Monoclinic In6N2AsPSb2 from first principles

This crystal was derived from In3NAsSb (P3m1; itself made from InAs by substitution) by replacing 50% of the As by P in an ordered pattern.

We optimised the atoms and lattice with plane-wave PBEsol in our DFT code, keeping the symmetry. For comparison we relaxed it with the hybrid HSE06 (our DFT code), the machine-learned potential PET-OMAD-S and r2SCAN (our DFT code).

Computing times, on virtual CPUs of a shared AMD EPYC server
Method | k-points | One run
PBEsol (our DFT code) | 7×7×7 | 4.4 min on 2 CPUs
SCAN+rVV10 (VASP) | 7×7×7 | not given
r2SCAN (our DFT code) | 7×7×7 | 3.6 min on 2 CPUs
HSE06 (our DFT code) | 7×7×7 | 2.5 min on 16 CPUs
HSEsol (our DFT code) | 7×7×7 | 2.8 min on 16 CPUs
PET-OMAD-S | n/a | under 1 s on 1 CPU
One run is the wall time to compute the 12-atom cell from scratch, at fixed geometry with those k-points, plus any analysis of its bands, orbitals and charges, which differs between methods.

PBEsol: This metal's shear constants change too much with the k-mesh or smearing to give. The formation energy's elemental references include orthorhombic P. HSE06 tends to make a metal's bands too wide and its moments too large, so a GGA is often nearer to measurement. The density of states is a broadened average over interpolated bands, and can be 20% or more from the value at the Fermi level itself.

The crystal is monoclinic (Cm). Its primitive cell in fractional coordinates:
a, b, c = 4.065, 7.003, 11.247 Å; α, β, γ = 108.27°, 100.41°, 90°
N 0.8284 0.1611 0.6568
N 0.3283 0.6623 0.6565
P 0.1789 0.8464 0.3578
As 0.6753 0.3415 0.3505
In 0.0599 0.7225 0.1197
In 0.5524 0.2212 0.1047
In 0.7252 0.0543 0.4504
In 0.2253 0.5624 0.4506
In 0.8506 0.8502 0.7012
In 0.3495 0.3505 0.699
Sb 0.988 0.9802 0.9761
Sb 0.4883 0.4975 0.9766

At 0 K, PBEsol finds no imaginary vibration at the zone centre. In PBEsol it is unstable against its elements.

Method | Formation energy (eV/atom) | Volume per atom (Å³) | Bulk modulus (GPa) | Density of states within 0.4 eV of E_F (states/eV per atom)
PBEsol | 0.160 | 24.87 | 60 | 0.19
HSE06 | 0.137 | 25.17 | n/a | 0.13
PET-OMAD-S | 0.153 | 24.90 | 59 | n/a
r2SCAN | 0.044 | 25.30 | 61 | 0.16

It has no band gap in PBEsol. It has none in HSE06 or HSEsol either.